Relaxed structures: La3MnGaSe7

In La3MnGaSe7, one Se atom in 28 (site 2 of 3) was replaced by P, Cl or Te. All runs used one cell of 48 atoms, in which the atoms and the lattice relaxed.

La3MnGaSe7 (P63), spin-polarized, not the ground state, relaxed in r2SCAN:
{"group": "P6_3", "cell": {"a": 10.605, "c": 6.459}, "sites": [["Ga", "2b", "1/3", "2/3", 0.4116], ["La", "6c", 0.149, 0.376, 0.9958], ["Mn", "2a", 0, 0, 0.2891], ["Se", "2b", "1/3", "2/3", 0.78], ["Se", "6c", 0.0935, 0.5734, 0.2664], ["Se", "6c", 0.097, 0.2389, 0.5543]]}

La3MnGaSe7 (P63), spin-polarized, not the ground state, relaxed in HSE06:
{"group": "P6_3", "cell": {"a": 10.597, "c": 6.445}, "sites": [["Ga", "2b", "1/3", "2/3", 0.4126], ["La", "6c", 0.1474, 0.3758, 0.9965], ["Mn", "2a", 0, 0, 0.2902], ["Se", "2b", "1/3", "2/3", 0.7821], ["Se", "6c", 0.094, 0.5751, 0.2651], ["Se", "6c", 0.0965, 0.2403, 0.5534]]}

P substituting for Se (site 2 of 3) in La3MnGaSe7 (P63), 1 in 28, spin-polarized, not the ground state, relaxed in r2SCAN:
48
Lattice="10.5665 -0.0076 0.0075 -5.2898 9.1942 0.0112 0.0089 0.0202 12.8982" pbc="T T T"
La -2.506 7.087 0.027
La 2.079 7.805 0.046
La 0.415 3.459 0.073
Ga 5.283 3.054 0.576
Se -0.009 6.122 1.437
Mn 5.277 9.178 1.376
Se 5.585 0.847 1.5
Se 3.24 3.892 1.529
Se 7.043 4.401 1.52
Se 0.247 2.163 2.907
Se -3.535 7.877 2.889
Se 3.261 8.314 2.912
La 3.243 1.298 3.287
La 7.78 2.088 3.289
La 4.847 5.722 3.278
Ga -0.037 6.313 3.844
Mn 5.273 9.183 4.607
Se 5.273 3.082 4.669
Se -1.754 4.8 4.714
Se 2.025 5.298 4.707
P -0.291 8.422 4.733
Se 2 0.862 6.149
Se 8.803 1.323 6.119
Se 5.046 7.019 6.14
La 0.419 3.49 6.436
La -2.457 7.125 6.443
La 2.027 7.864 6.412
Ga 5.294 3.074 7.043
Mn 5.284 9.192 7.804
Se 0.013 6.129 7.871
Se 5.57 0.868 7.968
Se 3.237 3.922 7.962
Se 7.06 4.423 7.967
Se 0.238 2.184 9.302
Se -3.505 7.894 9.347
Se 3.299 8.326 9.321
La 3.19 1.373 9.7
La 7.795 2.096 9.706
La 4.872 5.744 9.694
Ga 0.009 6.133 10.249
Mn 5.285 9.191 11.038
Se 5.283 3.077 11.095
Se -1.749 4.779 11.187
Se 2.053 5.278 11.191
Se -0.269 8.344 11.174
Se 2.007 0.892 12.562
Se 8.817 1.303 12.566
Se 5.041 7.01 12.578

P substituting for Se (site 2 of 3) in La3MnGaSe7 (P63), 1 in 28, spin-polarized, not the ground state, relaxed in PBEsol:
48
Lattice="10.4577 -0.0169 -0.0016 -5.2435 9.0771 0.0165 -0.0019 0.0218 12.5021" pbc="T T T"
La 0.408 3.391 0.024
Ga 5.224 2.994 0.537
Se -0.008 6.03 1.329
Se 5.52 0.776 1.431
Se 6.995 4.35 1.447
Mn 5.22 9.041 1.382
Se 3.163 3.838 1.452
Se 0.252 2.116 2.906
Se -3.491 7.757 2.887
Se 3.208 8.203 2.892
La 4.788 5.669 3.113
La 3.19 1.273 3.169
La 7.686 2.028 3.164
Ga -0.027 6.258 3.72
Se 5.211 3.057 4.452
Se -1.76 4.709 4.527
Se 2.04 5.199 4.524
Mn 5.202 9.066 4.506
P -0.3 8.361 4.61
Se 1.977 0.87 6.029
Se 8.692 1.312 6.008
Se 4.978 6.95 6.006
La 0.401 3.429 6.193
La -2.434 7.056 6.171
La 2.001 7.757 6.16
Ga 5.228 3.032 6.812
Se 0.001 6.049 7.559
Mn 5.214 9.068 7.612
Se 5.502 0.806 7.687
Se 3.154 3.892 7.686
Se 7 4.4 7.693
Se 0.239 2.167 9.1
Se -3.489 7.777 9.144
Se 3.231 8.22 9.125
La 7.717 2.058 9.35
La 3.132 1.345 9.353
La 4.804 5.681 9.359
Ga -0.006 6.049 9.921
Se 5.22 3.03 10.672
Mn 5.212 9.067 10.741
Se -1.778 4.691 10.827
Se 2.057 5.188 10.825
Se -0.291 8.277 10.808
Se 1.987 0.871 12.24
Se 8.718 1.292 12.247
Se 4.963 6.904 12.282
La -2.494 7.026 12.5
La 2.063 7.729 12.506

Cl substituting for Se (site 2 of 3) in La3MnGaSe7 (P63), 1 in 28, spin-polarized, not the ground state, relaxed in r2SCAN:
48
Lattice="10.7085 0.0039 0.0012 -5.3509 9.2617 -0.0155 0.0015 -0.0206 12.5595" pbc="T T T"
Ga 5.357 3.084 0.532
Mn -0.003 0.02 1.253
Se -0.005 6.211 1.293
Se 3.281 3.945 1.418
Se 7.109 4.479 1.429
Se 5.663 0.877 1.481
Se 0.274 2.243 2.854
Se -3.551 7.938 2.877
Se 3.292 8.415 2.89
La 3.178 1.397 3.072
La 7.962 2.147 3.093
La 4.909 5.829 3.089
Ga 0.047 5.892 3.59
Se 5.353 3.078 4.417
Cl -0.308 8.174 4.545
Mn 0.012 -0.001 4.572
Se -1.757 4.781 4.623
Se 2.098 5.347 4.615
Se 2.11 0.841 5.995
Se 8.947 1.362 6.033
Se 5.059 7.033 6.018
La 0.493 3.421 6.327
La -2.65 7.112 6.304
La 2.166 7.969 6.275
Ga 5.348 3.078 6.775
Se 0.002 6.201 7.553
Se 5.673 0.862 7.674
Se 3.29 3.887 7.728
Se 7.09 4.459 7.71
Mn 10.702 -0.008 7.878
Se 0.301 2.252 9.19
Se -3.539 7.863 9.168
Se 3.242 8.367 9.153
La 3.247 1.294 9.405
La 7.948 2.128 9.391
La 4.874 5.787 9.415
Ga -0.001 6.187 9.917
Mn 10.703 -0.005 10.737
Se 5.362 3.059 10.73
Se -1.744 4.795 10.837
Se 2.066 5.363 10.848
Se -0.323 8.375 10.867
Se 2.081 0.864 12.302
Se 8.907 1.364 12.296
Se 5.064 7.029 12.303
La 0.473 3.443 12.488
La -2.614 7.121 12.512
La 2.136 7.954 12.518

Cl substituting for Se (site 2 of 3) in La3MnGaSe7 (P63), 1 in 28, spin-polarized, not the ground state, relaxed in PBEsol:
48
Lattice="10.5728 0.0038 0.0001 -5.2831 9.1477 -0.0125 0.0002 -0.0176 12.2189" pbc="T T T"
Ga 5.287 3.045 0.506
Se -0.005 6.149 1.188
Mn 0.001 0.024 1.271
Se 5.6 0.824 1.423
Se 3.201 3.905 1.373
Se 7.051 4.451 1.371
Se 0.289 2.238 2.853
Se -3.498 7.82 2.869
Se 3.225 8.31 2.876
La 3.142 1.359 2.979
La 7.876 2.114 2.974
La 4.847 5.772 2.981
Ga 0.049 5.79 3.474
Se 5.292 3.047 4.234
Mn 0.006 0.005 4.421
Cl -0.321 8.088 4.397
Se -1.778 4.69 4.487
Se 2.118 5.26 4.482
Se 2.085 0.831 5.897
Se 8.828 1.356 5.924
Se 4.981 6.944 5.919
La 0.477 3.366 6.116
La -2.621 7.042 6.088
La 2.14 7.88 6.054
Ga 5.28 3.045 6.586
Se 0.002 6.126 7.28
Se 5.601 0.813 7.45
Se 3.209 3.862 7.505
Se 7.037 4.433 7.486
Mn 10.566 -0.007 7.632
Se 0.298 2.206 8.99
Se -3.513 7.773 8.975
Se 3.212 8.284 8.964
La 3.183 1.279 9.119
La 7.858 2.091 9.107
La 4.817 5.741 9.126
Ga -0.001 6.113 9.637
Se 5.291 3.027 10.372
Se -1.753 4.713 10.529
Se 2.077 5.282 10.539
Mn -0.005 -0.002 10.577
Se -0.325 8.315 10.557
Se 2.069 0.855 12.034
Se 8.792 1.373 12.029
Se 4.987 6.932 12.034
La 0.466 3.396 12.141
La -2.595 7.045 12.15
La 2.125 7.868 12.152

Cl substituting for Se (site 2 of 3) in La3MnGaSe7 (P63), 1 in 28, spin-polarized, not the ground state, relaxed in HSE06:
48
Lattice="10.7145 0.0022 0.0024 -5.3553 9.2687 -0.0168 0.0029 -0.0218 12.4821" pbc="T T T"
Ga 5.36 3.086 0.514
Mn -0.002 0.022 1.278
Se -0.005 6.216 1.255
Se 3.276 3.929 1.407
Se 7.097 4.496 1.423
Se 5.685 0.883 1.472
Se 0.291 2.259 2.864
Se -3.555 7.926 2.881
Se 3.277 8.432 2.894
La 3.187 1.382 3.038
La 7.976 2.164 3.063
La 4.887 5.836 3.056
Ga 0.052 5.894 3.554
Se 5.353 3.084 4.361
Cl -0.319 8.164 4.521
Mn 0.012 -0.002 4.589
Se -1.741 4.768 4.598
Se 2.106 5.369 4.59
Se 2.139 0.83 5.983
Se 8.944 1.386 6.022
Se 5.04 7.016 6.006
La 2.159 7.988 6.233
La 0.515 3.419 6.279
La -2.666 7.096 6.257
Ga 5.349 3.08 6.721
Se -0.001 6.203 7.481
Se 5.696 0.87 7.63
Se 3.288 3.869 7.683
Se 7.078 4.473 7.664
Mn 10.71 -0.009 7.837
Se -3.53 7.838 9.129
Se 3.212 8.376 9.115
Se 0.323 2.279 9.15
La 3.254 1.273 9.332
La 7.972 2.142 9.317
La 4.855 5.797 9.34
Ga -0.002 6.19 9.845
Mn 10.709 -0.01 10.626
Se 5.368 3.059 10.635
Se -1.73 4.782 10.771
Se 2.072 5.385 10.782
Se -0.344 8.373 10.802
Se 2.099 0.851 12.249
Se 8.915 1.384 12.243
Se 5.048 7.02 12.248
La 0.496 3.438 12.392
La -2.632 7.108 12.415
La 2.132 7.981 12.419

Te substituting for Se (site 2 of 3) in La3MnGaSe7 (P63), 1 in 28, spin-polarized, not the ground state, relaxed in r2SCAN:
48
Lattice="10.6061 -0.0189 0.0134 -5.3194 9.1654 -0.0095 0.0155 -0.0036 13.0528" pbc="T T T"
La 0.36 3.435 0.014
La 2.101 7.747 0.035
La -2.508 7.102 0.06
Ga 5.302 3.066 0.585
Se -0.007 6.069 1.433
Mn 5.283 9.145 1.35
Se 5.52 0.862 1.512
Se 3.25 3.975 1.487
Se 7.089 4.354 1.56
Se 3.295 8.23 2.848
Se 0.157 2.191 2.86
Se -3.521 7.913 2.87
La 3.118 1.489 3.269
La 4.921 5.712 3.285
La 7.738 1.99 3.357
Ga 0.029 6.019 3.821
Mn 10.608 -0.016 4.625
Se 5.276 3.08 4.736
Te -0.184 8.439 4.748
Se -1.778 4.759 4.802
Se 2.064 5.162 4.79
Se 1.996 0.902 6.142
Se 5.099 6.948 6.134
Se 8.82 1.227 6.176
La 0.376 3.432 6.577
La -2.529 7.076 6.595
La 2.197 7.668 6.671
Ga 5.297 3.045 7.127
Mn 0.028 0.014 7.886
Se -0.018 6.09 7.993
Se 5.581 0.851 8.094
Se 3.261 3.938 8.069
Se 7.086 4.368 8.065
Se 0.232 2.189 9.419
Se -3.517 7.89 9.401
Se 3.314 8.238 9.442
La 3.206 1.394 9.846
La 7.819 2.047 9.845
La 4.936 5.692 9.856
Ga -0.006 6.096 10.381
Mn 0.02 -0.003 11.155
Se 5.322 3.045 11.251
Se -1.793 4.776 11.318
Se 2.042 5.22 11.308
Se -0.267 8.299 11.325
Se 2.022 0.902 12.675
Se 8.82 1.249 12.665
Se 5.1 6.95 12.674

Te substituting for Se (site 2 of 3) in La3MnGaSe7 (P63), 1 in 28, spin-polarized, not the ground state, relaxed in PBEsol:
48
Lattice="10.4625 -0.0202 0.0138 -5.2487 9.0351 -0.0127 0.0162 -0.0079 12.7113" pbc="T T T"
La -2.481 7.019 0.025
La 2.092 7.631 0.001
Ga 5.231 3.028 0.555
Se -0.009 5.988 1.337
Mn 10.458 -0.022 1.387
Se 5.436 0.805 1.445
Se 3.167 3.953 1.418
Se 7.039 4.307 1.501
Se 0.151 2.177 2.842
Se 3.235 8.106 2.828
Se -3.457 7.79 2.852
La 3.052 1.474 3.142
La 7.633 1.937 3.243
La 4.869 5.644 3.165
Ga 0.031 5.936 3.714
Mn 10.466 -0.022 4.565
Se 5.195 3.032 4.552
Se 2.077 5.062 4.644
Te -0.17 8.374 4.597
Se -1.797 4.671 4.654
Se 1.99 0.886 6.035
Se 5.028 6.825 6.027
Se 8.69 1.215 6.075
La 0.361 3.364 6.37
La -2.497 6.998 6.384
La 2.181 7.552 6.47
Ga 5.222 2.993 6.93
Mn 0.029 0.008 7.741
Se -0.025 5.998 7.72
Se 3.176 3.902 7.836
Se 7.03 4.318 7.828
Se 5.501 0.782 7.861
Se 0.237 2.171 9.229
Se -3.457 7.76 9.208
Se 3.251 8.113 9.254
La 3.144 1.373 9.558
La 7.723 1.994 9.552
La 4.882 5.62 9.562
Ga -0.007 6.005 10.096
Mn 0.02 -0.007 10.926
Se 5.254 2.995 10.893
Se -1.812 4.683 11
Se 2.052 5.114 10.986
Se -0.259 8.223 11.005
Se 2.014 0.89 12.403
Se 8.69 1.239 12.392
Se 5.026 6.828 12.398
La 0.36 3.366 12.692

Te substituting for Se (site 2 of 3) in La3MnGaSe7 (P63), 1 in 28, spin-polarized, not the ground state, relaxed in HSE06:
48
Lattice="10.5985 -0.0208 0.0139 -5.3173 9.1601 -0.01 0.0162 -0.0038 13.0289" pbc="T T T"
La 0.379 3.43 0.008
La 2.09 7.758 0.032
La -2.518 7.081 0.057
Ga 5.298 3.062 0.577
Mn 5.276 9.137 1.346
Se -0.007 6.063 1.417
Se 5.534 0.865 1.52
Se 3.243 3.955 1.491
Se 7.069 4.363 1.567
Se 3.27 8.23 2.849
Se 0.169 2.204 2.858
Se -3.516 7.889 2.869
La 3.123 1.469 3.253
La 7.741 2.004 3.349
La 4.895 5.709 3.276
Ga 0.028 6.017 3.806
Mn 10.599 -0.017 4.615
Se 5.267 3.075 4.714
Te -0.204 8.431 4.742
Se -1.762 4.744 4.803
Se 2.066 5.182 4.792
Se 2.014 0.896 6.132
Se 5.08 6.929 6.129
Se 8.81 1.246 6.171
La 0.398 3.429 6.563
La -2.538 7.059 6.577
La 2.184 7.686 6.652
Ga 5.292 3.038 7.106
Mn 0.029 0.012 7.869
Se -0.018 6.087 7.965
Se 5.596 0.851 8.084
Se 3.255 3.911 8.065
Se 7.065 4.375 8.058
Se 0.248 2.2 9.408
Se -3.51 7.865 9.386
Se 3.292 8.237 9.428
La 3.214 1.373 9.825
La 7.826 2.058 9.821
La 4.913 5.687 9.833
Ga -0.006 6.093 10.353
Mn 0.021 -0.003 11.132
Se 5.321 3.04 11.218
Se -1.778 4.759 11.305
Se 2.045 5.236 11.295
Se -0.285 8.287 11.314
Se 8.81 1.264 12.646
Se 2.041 0.894 12.657
Se 5.082 6.931 12.656
